HfNb2TiC4 (Pmmm)

The starting structure is that of HfZrC2 (P4/mmm), with half of the Hf replaced by Ti and Zr replaced by Nb in one ordered arrangement.

Method
PBEsol: plane-wave DFT (VASP), gave the structure
PET-OMAD-S: machine-learned potential, relaxed for itself

Computing times, on virtual CPUs of a shared Intel Xeon server
Method | k-points | One run
PBEsol (VASP) | 11×8×6 | 3 min on 1 CPU
r2SCAN (VASP) | 11×8×6 | 4.1 min on 2 CPUs
PET-OMAD-S | n/a | under 1 s on 1 CPU
One run is the wall time to compute the 8-atom cell from scratch, at fixed geometry with those k-points, plus any analysis of its bands, orbitals and charges, which differs between methods.

The formation energy's elemental references include diamond-cubic C. The thermal expansion is from quasi-harmonic theory to first order, for the perfect crystal. Against 85 measured crystals, PBEsol's mean coefficient was typically 8% off in insulators and 12% in metals, mostly too low, and one time in ten a quarter off or more. The phonons were computed in supercells, with k-meshes of their own and a smearing of 0.3 eV. The learned potential's expansion is only a rough guide: typically 10% off PBEsol's, and at times a third or more. A metal's electrons add a small part, which the learned potential leaves out. The heat capacity is that of harmonic phonons and any free electrons at the static lattice, with the work of expansion. Against 97 measured crystals, PBEsol's heat capacity was typically 1.5% off, and one time in ten 5% or more.

Structure
data_HfNb2TiC4
_symmetry_space_group_name_H-M 'Pmmm'
_symmetry_Int_Tables_number 47
_cell_length_a 3.15
_cell_length_b 4.444
_cell_length_c 6.303
_cell_angle_alpha 90
_cell_angle_beta 90
_cell_angle_gamma 90
loop_
_atom_site_label
_atom_site_fract_x
_atom_site_fract_y
_atom_site_fract_z
C1 0 0.5 0
C2 0.5 0 0.259
C3 0 0.5 0.5
Ti1 0 0 0.5
Nb1 0.5 0.5 0.256
Hf1 0 0 0

Properties
Property | Method and value
Formation energy (eV/atom) | PBEsol gives −0.819, PET-OMAD-S gives −0.827
Volume per atom (Å³) | PBEsol gives 11.03, PET-OMAD-S gives 11.03
Mean linear thermal expansion coefficient at 300 K (10⁻⁶/K) | PBEsol gives 5.37, PET-OMAD-S gives 5.94
Heat capacity at constant pressure at 300 K (J/(K·mol of atoms)) | PBEsol gives 18.4, PET-OMAD-S gives 18.5

It has no band gap in PBEsol, and the states at the Fermi level are mainly Nb d, C p and Ti d.

Stability
At 0 K, PBEsol finds no imaginary vibration at the zone centre.